Relaxed structures: Nb8Rh

One point defect at a time was put into Nb8Rh: Nb vacancy (next to 13 Nb and 1 Rh); C interstitial. The perfect cell has 27 atoms. Its lattice was held, and the atoms relaxed.

A neutral Nb vacancy (next to 13 Nb and 1 Rh) in Nb8Rh (I4/mmm), 27-atom cell, relaxed in r2SCAN:
{"group": "Imm2", "cell": {"a": 9.753, "b": 9.912, "c": 9.753}, "sites": [["Nb", "2b", 0, 0.5, 0.6741], ["Nb", "4c", 0.1566, 0, 0.8362], ["Nb", "4c", 0.1659, 0, 0.1598], ["Nb", "4c", 0.1724, 0, 0.5013], ["Nb", "4d", 0, 0.1648, 0.3281], ["Nb", "4d", 0, 0.1695, 0.6662], ["Nb", "8e", 0.1611, 0.341, 0.1709], ["Nb", "8e", 0.1641, 0.3372, 0.4969], ["Nb", "8e", 0.167, 0.3311, 0.8349], ["Rh", "2b", 0, 0.5, 0.0009], ["Rh", "4d", 0, 0.1739, 0.0004]]}

A neutral Nb vacancy (next to 13 Nb and 1 Rh) in Nb8Rh (I4/mmm), 27-atom cell, relaxed in PBEsol:
{"group": "Imm2", "cell": {"a": 9.68, "b": 9.805, "c": 9.68}, "sites": [["Nb", "2a", 0, 0, 0.6733], ["Nb", "4c", 0.1577, 0.5, 0.8357], ["Nb", "4c", 0.1661, 0.5, 0.1604], ["Nb", "4c", 0.1722, 0.5, 0.5011], ["Nb", "4d", 0, 0.3308, 0.6665], ["Nb", "4d", 0, 0.3349, 0.3285], ["Nb", "8e", 0.1609, 0.1597, 0.1708], ["Nb", "8e", 0.1646, 0.1631, 0.4972], ["Nb", "8e", 0.1668, 0.1688, 0.8348], ["Rh", "2a", 0, 0, 0.9998], ["Rh", "4d", 0, 0.3276, 0.0005]]}

A neutral C interstitial in Nb8Rh (I4/mmm), 27-atom cell, relaxed in r2SCAN:
28
Lattice="-4.8765 4.8765 -4.9559 4.8765 -4.8765 -4.9559 -4.8765 -4.8765 -4.9559" pbc="T T T"
Nb -3.26 -3.318 -13.184
Nb -1.651 -4.96 -11.564
Nb -4.861 -1.699 -11.564
Nb -0.034 -6.642 -9.866
Nb -3.26 -3.318 -9.944
Nb -3.207 -0.074 -9.902
Nb -6.497 -0.028 -9.868
Rh -0.023 -0.033 -9.684
Nb -1.621 -4.905 -8.304
Nb -4.91 -1.765 -8.306
Nb -1.567 -1.708 -8.278
Nb 1.629 -1.673 -8.229
Nb -4.832 1.586 -8.205
Nb -1.679 1.578 -8.18
Nb -3.405 -6.111 -6.608
Nb -3.285 -3.326 -6.608
Nb 0.034 -3.289 -6.608
Nb -3.263 -0.41 -6.608
Rh 0.002 -0.082 -6.608
C -3.237 1.633 -6.608
Nb -6.463 3.247 -6.608
Nb 1.629 -1.673 -4.987
Nb -4.832 1.586 -5.011
Nb -1.679 1.578 -5.035
Nb -1.567 -1.708 -4.938
Rh -0.023 -0.033 -3.532
Nb -3.207 -0.074 -3.313
Nb -1.545 1.484 -1.652

A neutral C interstitial in Nb8Rh (I4/mmm), 27-atom cell, relaxed in PBEsol:
28
Lattice="-4.8398 4.8398 -4.9027 4.8398 -4.8398 -4.9027 -4.8398 -4.8398 -4.9027" pbc="T T T"
Nb -3.233 -3.293 -13.043
Nb -1.638 -4.924 -11.44
Nb -4.825 -1.685 -11.44
Nb -0.033 -6.591 -9.76
Nb -3.233 -3.293 -9.837
Nb -3.184 -0.074 -9.797
Nb -6.445 -0.03 -9.762
Rh -0.029 -0.029 -9.589
Nb -1.605 -4.869 -8.215
Nb -4.872 -1.752 -8.217
Nb -1.558 -1.698 -8.189
Nb 1.619 -1.659 -8.145
Nb -4.795 1.573 -8.118
Nb -1.666 1.566 -8.093
Nb -3.373 -6.062 -6.537
Nb -3.261 -3.304 -6.537
Nb 0.033 -3.264 -6.537
Nb -3.236 -0.409 -6.537
Rh 0.003 -0.081 -6.537
C -3.217 1.62 -6.537
Nb -6.413 3.222 -6.537
Nb -4.795 1.573 -4.956
Nb -1.666 1.566 -4.981
Nb -1.558 -1.698 -4.885
Nb 1.619 -1.659 -4.929
Rh -0.029 -0.029 -3.485
Nb -3.184 -0.074 -3.277
Nb -1.541 1.479 -1.634
